Relaxed structures: PdAsSe

Hydrostatic pressure was applied to PdAsSe. The atoms and the lattice relaxed at each pressure.

PdAsSe (Immm), unstable to distortion according to a learned potential, relaxed in PBE+D3(BJ) (VASP):
{"group": "Immm", "cell": {"a": 3.686, "b": 5.458, "c": 10.687}, "sites": [["As", "4h", 0, 0.2536, 0.5], ["Pd", "4i", 0, 0, 0.1342], ["Se", "4j", 0, 0.5, 0.1903]]}

PdAsSe (Immm), at 5 GPa, relaxed in PBE+D3(BJ) (VASP):
{"group": "Immm", "cell": {"a": 3.638, "b": 5.369, "c": 10.536}, "sites": [["As", "4h", 0, 0.2464, 0.5], ["Pd", "4i", 0, 0, 0.1337], ["Se", "4j", 0, 0.5, 0.1891]]}

PdAsSe (Immm), at 10 GPa, relaxed in PBE+D3(BJ) (VASP):
{"group": "Immm", "cell": {"a": 3.6, "b": 5.323, "c": 10.368}, "sites": [["As", "4h", 0, 0.2441, 0.5], ["Pd", "4i", 0, 0, 0.1342], ["Se", "4j", 0, 0.5, 0.1874]]}

PdAsSe (Immm), at 20 GPa, relaxed in PBE+D3(BJ) (VASP):
{"group": "Immm", "cell": {"a": 3.546, "b": 5.264, "c": 10.05}, "sites": [["As", "4h", 0, 0.2432, 0.5], ["Pd", "4i", 0, 0, 0.1359], ["Se", "4j", 0, 0.5, 0.1841]]}
